Relaxed structures: InGa3S4

In InGa3S4, every S atom was replaced by Se or Te. Each began in the structure of InGa3S4, and the atoms and the lattice relaxed within its symmetry.

InGa3Se4 (P3m1), held on the lattice of InGa3S4, relaxed in PBE+D3(BJ) (VASP):
{"group": "P3m1", "cell": {"a": 3.653, "c": 15.647}, "sites": [["Ga", "1b", "1/3", "2/3", 0.1624], ["Ga", "1c", "2/3", "1/3", 0.6745], ["Ga", "1c", "2/3", "1/3", 0.828], ["In", "1b", "1/3", "2/3", 0.3265], ["Se", "1b", "1/3", "2/3", 0.5973], ["Se", "1b", "1/3", "2/3", 0.9055], ["Se", "1c", "2/3", "1/3", 0.0849], ["Se", "1c", "2/3", "1/3", 0.4209]]}
